Relaxed structures: ZrSn2S6

Sheets with different numbers of (001) layers were taken from layered ZrSn2S6, stacked as in the bulk. Indices refer to the conventional cell of the ordered crystal (C2/m). On the hexagonal axes of the simpler crystal in which Zr and Sn aren't told apart, (001) is of the type {0001}. Each sheet stands free in vacuum, and its atoms and in-plane lattice relaxed.

ZrSn2S6 (C2/m), relaxed in r2SCAN+D3(BJ) (VASP):
{"group": "C2/m", "cell": {"a": 19.134, "b": 3.657, "c": 5.925, "beta": 91.13}, "sites": [["S", "4i", 0.0561, 0.5, 0.2465], ["S", "4i", 0.1112, 0, 0.7529], ["S", "4i", 0.2224, 0, 0.245], ["Sn", "4i", 0.1668, 0.5, 0.9983], ["Zr", "2a", 0, 0, 0]]}

ZrSn2S6 (C2/m), relaxed in rev-vdW-DF2 (Quantum ESPRESSO):
{"group": "C2/m", "cell": {"a": 19.273, "b": 3.678, "c": 5.87, "beta": 91.5}, "sites": [["S", "4i", 0.0551, 0.5, 0.2518], ["S", "4i", 0.1097, 0, 0.7468], ["S", "4i", 0.2226, 0, 0.2523], ["Sn", "4i", 0.1664, 0.5, 0.998], ["Zr", "2a", 0, 0, 0]]}

ZrSn2S6 (C2/m), relaxed in LDA (CP2K):
{"group": "C2/m", "cell": {"a": 18.916, "b": 3.614, "c": 5.65, "beta": 91.87}, "sites": [["S", "4i", 0.0555, 0.5, 0.2597], ["S", "4i", 0.1095, 0, 0.741], ["S", "4i", 0.2231, 0, 0.2575], ["Sn", "4i", 0.1662, 0.5, 0.9986], ["Zr", "2a", 0, 0, 0]]}

A sheet of ZrSn2S6 (C2/m), 1 layer, relaxed in rev-vdW-DF2 (Quantum ESPRESSO):
9
Lattice="3.6738 0 0 -1.8369 9.6125 0 0 0 15.9661" pbc="T T F"
S 1.837 1.034 6.514
S 0 4.236 6.508
S 1.837 7.465 6.484
Zr 0 0 7.983
Sn 1.837 3.2 8.005
Sn 0 6.412 7.961
S 0 2.147 9.482
S 1.837 5.377 9.459
S 0 8.579 9.453

A sheet of ZrSn2S6 (C2/m), 1 layer, relaxed in LDA (CP2K):
9
Lattice="3.6071 0 0 -1.8036 9.4219 0 0 0 15.9661" pbc="T T F"
S 1.804 1.018 6.527
S 0 4.15 6.535
S 1.804 7.311 6.503
Zr 0 0 7.983
Sn 1.804 3.136 8.006
Sn 0 6.286 7.96
S 1.804 5.272 9.431
S 0 8.404 9.439
S 0 2.111 9.463

A sheet of ZrSn2S6 (C2/m), 2 layers, relaxed in r2SCAN+D3(BJ) (VASP):
18
Lattice="3.6575 0 0 -1.8287 9.5637 0 0 0 21.8288" pbc="T T F"
S 1.829 1.051 6.481
S 0 4.227 6.472
S 1.829 7.423 6.463
Sn 1.829 3.194 7.939
Sn 0 6.376 7.909
Zr 0 0.012 7.951
S 0 2.168 9.405
S 1.829 5.346 9.376
S 0 8.517 9.397
S 1.829 1.198 12.432
S 1.829 7.546 12.424
S 0 4.368 12.453
Zr 0 0.139 13.877
Sn 1.829 3.338 13.92
Sn 0 6.521 13.89
S 0 8.664 15.348
S 0 2.292 15.366
S 1.829 5.488 15.357

A sheet of ZrSn2S6 (C2/m), 2 layers, relaxed in rev-vdW-DF2 (Quantum ESPRESSO):
18
Lattice="3.6755 0 0 -1.8377 9.6232 0 0 0 21.8288" pbc="T T F"
S 1.838 1.029 6.495
S 0 4.244 6.484
S 1.838 7.478 6.477
Sn 0 6.418 7.944
Zr 0 0.009 7.978
Sn 1.838 3.201 7.976
S 1.838 5.38 9.442
S 0 8.596 9.444
S 0 2.156 9.461
S 1.838 1.178 12.385
S 0 4.395 12.387
S 1.838 7.619 12.368
Zr 0 0.143 13.851
Sn 1.838 3.356 13.884
Sn 0 6.574 13.853
S 1.838 5.531 15.345
S 0 8.746 15.333
S 0 2.296 15.352

A sheet of ZrSn2S6 (C2/m), 2 layers, relaxed in LDA (CP2K):
18
Lattice="3.611 0 0 -1.8055 9.4438 0 0 0 21.8288" pbc="T T F"
S 1.806 1.017 6.62
S 1.806 7.311 6.621
S 0 4.16 6.651
Sn 1.806 3.134 8.114
Sn 0 6.295 8.083
Zr -1.806 9.443 8.072
S 0 8.438 9.542
S 0 2.098 9.563
S 1.806 5.276 9.552
S 1.806 1.154 12.287
S 0 4.317 12.277
S 1.806 7.495 12.266
Sn 1.806 3.297 13.745
Sn 0 6.459 13.715
Zr 0 0.15 13.757
S 0 2.281 15.208
S 1.806 5.433 15.178
S 0 8.576 15.209
